Relaxed structures: Ca2CoSn8

One point defect at a time was put into Ca2CoSn8: Sn-on-Ca antisite; Sn vacancy (site 2 of 3). The perfect cell has 33 atoms. Its lattice was held, and the atoms relaxed.

Ca2CoSn8 (P4/mmm), relaxed in r2SCAN:
{"group": "P4/mmm", "cell": {"a": 4.633, "c": 12.558}, "sites": [["Ca", "2g", 0, 0, 0.3033], ["Co", "1a", 0, 0, 0], ["Sn", "2e", 0, 0.5, 0.5], ["Sn", "2h", 0.5, 0.5, 0.3059], ["Sn", "4i", 0, 0.5, 0.1168]]}

Ca2CoSn8 (P4/mmm), relaxed in PBEsol:
{"group": "P4/mmm", "cell": {"a": 4.597, "c": 12.396}, "sites": [["Ca", "2g", 0, 0, 0.3034], ["Co", "1a", 0, 0, 0], ["Sn", "2e", 0, 0.5, 0.5], ["Sn", "2h", 0.5, 0.5, 0.3072], ["Sn", "4i", 0, 0.5, 0.1177]]}

A neutral Sn-on-Ca antisite in Ca2CoSn8 (P4/mmm), 33-atom cell, relaxed in r2SCAN:
{"group": "Cmm2", "cell": {"a": 6.553, "b": 19.658, "c": 12.558}, "sites": [["Ca", "2a", 0, 0, 0.6975], ["Ca", "4e", 0, 0.3313, 0.7059], ["Ca", "4e", 0, 0.3317, 0.3002], ["Co", "2a", 0, 0, 0.9962], ["Co", "4e", 0, 0.3335, 0.9993], ["Sn", "2a", 0, 0, 0.357], ["Sn", "2b", 0, 0.5, 0.2861], ["Sn", "2b", 0, 0.5, 0.6869], ["Sn", "4c", 0.25, 0.25, 0.1154], ["Sn", "4c", 0.25, 0.25, 0.4979], ["Sn", "4c", 0.25, 0.25, 0.8851], ["Sn", "4e", 0, 0.1621, 0.2899], ["Sn", "4e", 0, 0.1665, 0.6835], ["Sn", "8f", 0.2383, 0.4116, 0.5041], ["Sn", "8f", 0.2448, 0.0813, 0.1177], ["Sn", "8f", 0.2499, 0.0833, 0.8838]]}

A neutral Sn-on-Ca antisite in Ca2CoSn8 (P4/mmm), 33-atom cell, relaxed in PBEsol:
{"group": "Cmm2", "cell": {"a": 6.502, "b": 19.505, "c": 12.396}, "sites": [["Ca", "2a", 0, 0, 0.698], ["Ca", "4e", 0, 0.3319, 0.7008], ["Ca", "4e", 0, 0.3324, 0.2999], ["Co", "2a", 0, 0, 0.9943], ["Co", "4e", 0, 0.333, 0.997], ["Sn", "2a", 0, 0, 0.337], ["Sn", "2b", 0, 0.5, 0.2983], ["Sn", "2b", 0, 0.5, 0.6937], ["Sn", "4c", 0.25, 0.25, 0.1155], ["Sn", "4c", 0.25, 0.25, 0.4983], ["Sn", "4c", 0.25, 0.25, 0.8819], ["Sn", "4e", 0, 0.164, 0.301], ["Sn", "4e", 0, 0.1664, 0.6885], ["Sn", "8f", 0.2439, 0.4144, 0.5021], ["Sn", "8f", 0.245, 0.0816, 0.1188], ["Sn", "8f", 0.2497, 0.4164, 0.8824]]}

A neutral Sn vacancy (site 2 of 3) in Ca2CoSn8 (P4/mmm), 33-atom cell, relaxed in r2SCAN:
{"group": "Cmm2", "cell": {"a": 6.553, "b": 19.658, "c": 12.558}, "sites": [["Ca", "2a", 0, 0, 0.3071], ["Ca", "2a", 0, 0, 0.7045], ["Ca", "4e", 0, 0.3326, 0.6996], ["Ca", "4e", 0, 0.3376, 0.3039], ["Co", "2a", 0, 0, 0.9947], ["Co", "4e", 0, 0.3328, 0.0044], ["Sn", "2b", 0, 0.5, 0.6891], ["Sn", "4c", 0.25, 0.25, 0.1192], ["Sn", "4c", 0.25, 0.25, 0.4963], ["Sn", "4c", 0.25, 0.25, 0.8855], ["Sn", "4e", 0, 0.1655, 0.6803], ["Sn", "4e", 0, 0.1664, 0.2975], ["Sn", "8f", 0.2429, 0.4193, 0.5001], ["Sn", "8f", 0.2446, 0.4208, 0.1196], ["Sn", "8f", 0.2475, 0.0857, 0.886]]}

A neutral Sn vacancy (site 2 of 3) in Ca2CoSn8 (P4/mmm), 33-atom cell, relaxed in PBEsol:
{"group": "Cmm2", "cell": {"a": 6.502, "b": 19.505, "c": 12.396}, "sites": [["Ca", "2a", 0, 0, 0.3051], ["Ca", "2a", 0, 0, 0.7015], ["Ca", "4e", 0, 0.333, 0.6977], ["Ca", "4e", 0, 0.3371, 0.3026], ["Co", "2a", 0, 0, 0.9945], ["Co", "4e", 0, 0.3328, 0.0016], ["Sn", "2b", 0, 0.5, 0.692], ["Sn", "4c", 0.25, 0.25, 0.119], ["Sn", "4c", 0.25, 0.25, 0.4977], ["Sn", "4c", 0.25, 0.25, 0.8831], ["Sn", "4e", 0, 0.1657, 0.6867], ["Sn", "4e", 0, 0.1665, 0.3052], ["Sn", "8f", 0.2444, 0.4189, 0.4991], ["Sn", "8f", 0.245, 0.42, 0.1198], ["Sn", "8f", 0.2477, 0.0851, 0.8839]]}
